Crystal record: HgZnAs (F-43m)

This crystal was built from LiZnAs (F-43m) by replacing Li by Hg.

Structure relaxed by r2SCAN in the program VASP. Relaxed separately: PBEsol (GPAW), the machine-learned potential PET-OMat-S and LAK (VASP).

Computing times, on virtual CPUs of a shared Intel Xeon server
Method | k-points | One run
r2SCAN (VASP) | 11×11×11 | not given
r2SCAN (GPAW) | 11×11×11 | 1.7 min on 2 CPUs
PBEsol (GPAW) | 11×11×11 | 46 s on 2 CPUs
LAK (VASP) | 11×11×11 | not given
PET-OMat-S | n/a | under 1 s on 1 CPU
One run is the wall time to compute the 3-atom cell from scratch, at fixed geometry with those k-points, plus any analysis of its bands, orbitals and charges, which differs between methods.

A machine-learned potential finds that this structure, once disturbed, distorts and gains at least 242 meV per atom. The Fermi velocity is from interpolated bands, which at times puts it 10 to 20% too low. The density of states is a broadened average over interpolated bands, and can be 20% or more from the value at the Fermi level itself.

Cubic, F-43m (No. 216), with a = 6.466 Å
Hg 4d (1/4, 1/4, 3/4)
Zn 4c (1/4, 1/4, 1/4)
As 4a (0, 0, 0)

Property | Method and value
Formation energy (eV/atom) | r2SCAN gives 0.236, PBEsol gives 0.212, PET-OMat-S gives 0.193, LAK gives 0.366
Volume per atom (Å³) | r2SCAN gives 22.53, PBEsol gives 21.89, PET-OMat-S gives 23.32, LAK gives 24.29
Density of states at E_F (states/eV per atom) | r2SCAN gives 0.54, PBEsol gives 0.57, LAK gives 0.55
Highest phonon at Γ (cm⁻¹) | PBEsol gives 100, PET-OMat-S gives 80
Mean Fermi velocity (10⁵ m/s) | r2SCAN gives 7.4, PBEsol gives 7.3, LAK gives 7.1

It has no band gap in r2SCAN, and the states at the Fermi level are mainly As p, Hg s and Zn s.

At 0 K, PBEsol finds it unstable against strain. In r2SCAN it is unstable against its elements.